W2ReS5Se (Cm)

The starting structure is that of WS2 (R3m), with 1/6 of the S replaced by Se and 1/3 of the W replaced by Re in one ordered arrangement.

Structure relaxed by r2SCAN+D3(BJ) in the program VASP. Relaxed separately: rev-vdW-DF2 (VASP).

Computing times, on virtual CPUs of a shared Intel Xeon server
Method | k-points | One run
r2SCAN+D3(BJ) (VASP) | 9×5×9 | not given
r2SCAN+D3(BJ) (GPAW) | 9×5×9 | 13 min on 8 CPUs
rev-vdW-DF2 (VASP) | 9×5×9 | not given
One run is the wall time to compute the 9-atom cell from scratch, at fixed geometry with those k-points, plus any analysis of its bands, orbitals and charges, which differs between methods.

The formation energy's elemental references include the S8 molecule. The density of states is a broadened average over interpolated bands, and can be 20% or more from the value at the Fermi level itself.

data_W2ReS5Se
_symmetry_space_group_name_H-M 'Cm'
_symmetry_Int_Tables_number 8
_cell_length_a 16.789
_cell_length_b 3.172
_cell_length_c 6.456
_cell_angle_alpha 90
_cell_angle_beta 106.29
_cell_angle_gamma 90
loop_
_atom_site_label
_atom_site_fract_x
_atom_site_fract_y
_atom_site_fract_z
S1 0.8045 0 0.2591
S2 0.7485 0 0.7518
S3 0.14 0 0.2596
S4 0.0863 0 0.7537
S5 0.4699 0 0.2389
Se1 0.4162 0 0.7383
W1 0.6685 0 0.0069
W2 0.327 0 0.0043
Re1 0.0077 0 0.0055

Method | Formation energy (eV/atom) | Volume per atom (Å³) | Density of states at E_F (states/eV per atom)
r2SCAN+D3(BJ) | −0.727 | 18.34 | 0.39
rev-vdW-DF2 | −0.712 | 18.21 | 0.46

It has no band gap in r2SCAN+D3(BJ), and the states at the Fermi level are mainly Re d and W d.